Relaxed structures: Na4SiGeO6

One point defect at a time was put into Na4SiGeO6: O vacancy (site 3 of 8); Na vacancy (site 2 of 4). The perfect cell has 24 atoms. Its lattice was held, and the atoms relaxed.

Na4SiGeO6 (Cm), relaxed in LDA (Quantum ESPRESSO):
{"group": "Cm", "cell": {"a": 6.085, "b": 10.574, "c": 9.563, "beta": 90.01}, "sites": [["Ge", "2a", 0.1624, 0, 0.2703], ["Ge", "2a", 0.3318, 0.5, 0.0118], ["Na", "4b", 0.1568, 0.3307, 0.7455], ["Na", "4b", 0.1645, 0.3351, 0.2547], ["Na", "4b", 0.3348, 0.166, 0.9979], ["Na", "4b", 0.3433, 0.1673, 0.5018], ["O", "2a", 0.0943, 0, 0.4541], ["O", "2a", 0.1039, 0, 0.9401], ["O", "2a", 0.3922, 0.5, 0.1972], ["O", "2a", 0.4097, 0.5, 0.6969], ["O", "4b", 0.1979, 0.3602, 0.9825], ["O", "4b", 0.2148, 0.3707, 0.495], ["O", "4b", 0.2885, 0.1296, 0.7366], ["O", "4b", 0.2994, 0.1392, 0.2409], ["Si", "2a", 0.162, 0, 0.7674], ["Si", "2a", 0.3437, 0.5, 0.5257]]}

A neutral O vacancy (site 3 of 8) in Na4SiGeO6 (Cm), 24-atom cell, relaxed in LDA (Quantum ESPRESSO):
23
Lattice="3.0389 -5.2724 0.0007 -6.0999 -0.0039 -0.0003 -0.0003 0.0006 -9.5629" pbc="T T T"
O -0.404 -2.195 -9.512
O -3.998 -0.755 -9.512
Ge 0.403 -0.699 -9.169
O 0.904 -4.481 -7.299
O -2.675 -3.032 -7.299
Ge 2.633 -4.569 -7.179
Na -0.493 -2.768 -7.138
Na -3.458 -0.965 -7.139
O 2.815 -4.884 -5.381
O -0.284 -2.242 -4.859
O -4.017 -0.882 -4.86
Na 0.54 -4.395 -4.814
Na -2.568 -2.674 -4.814
Si 0.502 -0.87 -4.583
O 0.255 -0.442 -2.965
O 0.955 -4.407 -2.536
O -2.765 -3.039 -2.536
Na -0.511 -2.633 -2.389
Na -3.566 -0.882 -2.389
Si 2.534 -4.396 -2.245
O 2.687 -4.662 -0.603
Na 0.464 -4.292 -0.012
Na -2.619 -2.557 -0.012

A neutral Na vacancy (site 2 of 4) in Na4SiGeO6 (Cm), 24-atom cell, spin-polarized, relaxed in LDA (Quantum ESPRESSO):
23
Lattice="3.0389 -5.2724 0.0007 -6.0999 -0.0039 -0.0003 -0.0003 0.0006 -9.5629" pbc="T T T"
Na -2.519 -2.589 -9.546
Ge -5.554 -0.901 -9.442
O -5.725 -0.603 -7.669
O 0.906 -4.446 -7.431
O -2.666 -2.966 -7.257
Ge -3.542 -4.43 -7.016
Na -0.427 -2.722 -6.984
Na -3.506 -0.861 -7.028
O -3.311 -4.744 -5.26
Na -2.652 -2.646 -4.764
O -0.501 -2.099 -4.787
O -4.179 -1.035 -4.836
Si 0.371 -0.789 -4.523
O -5.837 -0.422 -2.899
O -2.777 -3.035 -2.511
Na -0.497 -2.764 -2.523
Na -3.482 -0.868 -2.522
O 0.975 -4.42 -2.363
Si -3.546 -4.395 -2.168
O -3.292 -4.693 -0.539
O -0.352 -2.306 -0.244
O -3.879 -0.869 -0.221
Na 0.491 -4.369 -0.061
